Trigonal Pb6SnSSe6 from first principles

The starting structure is that of PbSe (Fm-3m), with 1/7 of the Se replaced by S and 1/7 of the Pb replaced by Sn in one ordered arrangement.

How was it computed?
The geometry is from PBEsol (our DFT code, 420 eV cutoff) under symmetry constraints. Single-point runs followed with the hybrid HSE06 (our DFT code). Values from the machine-learned potential MACE-MPA-0 follow a separate relaxation.

Computing times, on virtual CPUs of a shared AMD EPYC server
Method | k-points | One run
PBEsol (our DFT code) | 9×9×9 | 3.2 min on 2 CPUs
r2SCAN (our DFT code) | 9×9×9 | 3.1 min on 2 CPUs
r2SCAN-L (VASP) | 9×9×9 | not given
HSE06 (our DFT code) | 5×5×5 | 1.8 min on 12 CPUs
PBEsol0 (our DFT code) | 4×4×4 | 95 s on 6 CPUs
MACE-MPA-0 | n/a | under 1 s on 1 CPU
One run is the wall time to compute the 14-atom cell from scratch, at fixed geometry with those k-points, plus any analysis of its bands, orbitals and charges, which differs between methods. Semilocal runs correct the energies, forces and stresses of PBEsol0 (our DFT code) for a coarse k-mesh, and a single run's time leaves them out.

Spin-orbit coupling is left out of the properties listed below, though the crystal holds Pb. The formation energy's elemental references include the S8 molecule.

Where are the atoms?
The crystal is trigonal, R3m (No. 160, hexagonal axes), with a = 4.279 Å, c = 73.396 Å. Its sites are S 3a (0, 0, 0.6425); Se 3a (0, 0, 0.3559), 3a (0, 0, 0.0710), 3a (0, 0, 0.7862), 3a (0, 0, 0.5015), 3a (0, 0, 0.2138), 3a (0, 0, 0.9291); Sn 3a (0, 0, 0.8577); Pb 3a (0, 0, 0.9983), 3a (0, 0, 0.7135), 3a (0, 0, 0.4286), 3a (0, 0, 0.1437), 3a (0, 0, 0.5716), 3a (0, 0, 0.2868).

What is known of its stability?
The polar vibrations of monochalcogenides of Ge, Sn or Pb are sensitive to the pseudopotential, the basis and, with a narrow gap or none, the k-mesh. Under one functional, two programs can differ on them by tens of cm⁻¹, and even on whether the cell is stable, so a difference between methods needn't come from the functional. At 0 K, PBEsol finds no imaginary vibration at the zone centre, though r2SCAN in our DFT code finds a vibration that is very soft or unstable.

What does the calculation predict?
Property | PBEsol | HSE06 | MACE-MPA-0
Band gap (eV) | 0.02 | 0.45 | n/a
Formation energy (eV/atom) | −0.528 | n/a | −0.550
Volume per atom (Å³) | 27.71 | n/a | 29.41
Bulk modulus (GPa) | 55 | n/a | 45

The PBEsol gap is so narrow that the bands may be crossed or inverted. The hybrid PBEsol0 in our DFT code disagrees on the band gap, giving 0.88 eV.